Relaxed structures: HfTi4N5

One point defect at a time was put into HfTi4N5: N vacancy (site 2 of 3); Hf vacancy. The perfect cell has 40 atoms. Its lattice was held, and the atoms relaxed.

A neutral N vacancy (site 2 of 3) in HfTi4N5 (R-3m), 40-atom cell, relaxed in r2SCAN:
{"group": "R3m", "cell": {"a": 6.087, "c": 37.126}, "sites": [["Hf", "3a", 0, 0, 0.5001], ["Hf", "9b", 0.167, 0.334, 0.8331], ["N", "3a", 0, 0, 0.0002], ["N", "3a", 0, 0, 0.2028], ["N", "3a", 0, 0, 0.6015], ["N", "3a", 0, 0, 0.7971], ["N", "9b", 0.0001, 0.5001, 0.6017], ["N", "9b", 0.0015, 0.5008, 0.0003], ["N", "9b", 0.1668, 0.3335, 0.536], ["N", "9b", 0.1668, 0.3336, 0.7317], ["N", "9b", 0.1674, 0.3347, 0.1305], ["Ti", "3a", 0, 0, 0.0969], ["Ti", "3a", 0, 0, 0.3003], ["Ti", "3a", 0, 0, 0.6999], ["Ti", "3a", 0, 0, 0.9027], ["Ti", "9b", 0.0036, 0.5018, 0.3008], ["Ti", "9b", 0.0105, 0.5053, 0.6984], ["Ti", "9b", 0.1671, 0.3342, 0.2361], ["Ti", "9b", 0.1717, 0.3434, 0.4316]]}

A neutral N vacancy (site 2 of 3) in HfTi4N5 (R-3m), 40-atom cell, relaxed in PBEsol:
{"group": "R3m", "cell": {"a": 6.044, "c": 36.914}, "sites": [["Hf", "3a", 0, 0, 0.4999], ["Hf", "9b", 0.0007, 0.5003, 0.5002], ["N", "3a", 0, 0, 0.2032], ["N", "3a", 0, 0, 0.3984], ["N", "3a", 0, 0, 0.7968], ["N", "3a", 0, 0, 0.9998], ["N", "9b", 0.0002, 0.5001, 0.797], ["N", "9b", 0.0003, 0.5001, 0.6017], ["N", "9b", 0.0018, 0.5009, 0.2033], ["N", "9b", 0.1667, 0.3334, 0.7316], ["N", "9b", 0.1675, 0.335, 0.333], ["Ti", "3a", 0, 0, 0.0973], ["Ti", "3a", 0, 0, 0.3002], ["Ti", "3a", 0, 0, 0.6995], ["Ti", "3a", 0, 0, 0.9032], ["Ti", "9b", 0.0007, 0.5004, 0.0972], ["Ti", "9b", 0.0114, 0.5057, 0.9016], ["Ti", "9b", 0.1683, 0.3365, 0.0324], ["Ti", "9b", 0.1724, 0.3447, 0.6351]]}

A neutral Hf vacancy in HfTi4N5 (R-3m), 40-atom cell, relaxed in r2SCAN:
{"group": "R-3m", "cell": {"a": 6.087, "c": 37.126}, "sites": [["Hf", "9e", 0, 0.5, 0], ["N", "3b", 0, 0, 0.5], ["N", "6c", 0, 0, 0.1012], ["N", "6c", 0, 0, 0.2978], ["N", "9d", 0, 0.5, 0.5], ["N", "18h", 0.0016, 0.5008, 0.8987], ["N", "18h", 0.0104, 0.5052, 0.2966], ["Ti", "6c", 0, 0, 0.1998], ["Ti", "6c", 0, 0, 0.4043], ["Ti", "18h", 0.004, 0.502, 0.8005], ["Ti", "18h", 0.0105, 0.5052, 0.5991]]}

A neutral Hf vacancy in HfTi4N5 (R-3m), 40-atom cell, relaxed in PBEsol:
{"group": "R-3m", "cell": {"a": 6.044, "c": 36.914}, "sites": [["Hf", "9e", 0, 0.5, 0], ["N", "3b", 0, 0, 0.5], ["N", "6c", 0, 0, 0.1013], ["N", "6c", 0, 0, 0.2973], ["N", "9d", 0, 0.5, 0.5], ["N", "18h", 0.0017, 0.5008, 0.8986], ["N", "18h", 0.0083, 0.5041, 0.2965], ["Ti", "6c", 0, 0, 0.1998], ["Ti", "6c", 0, 0, 0.4043], ["Ti", "18h", 0.0031, 0.5016, 0.8006], ["Ti", "18h", 0.009, 0.5045, 0.599]]}
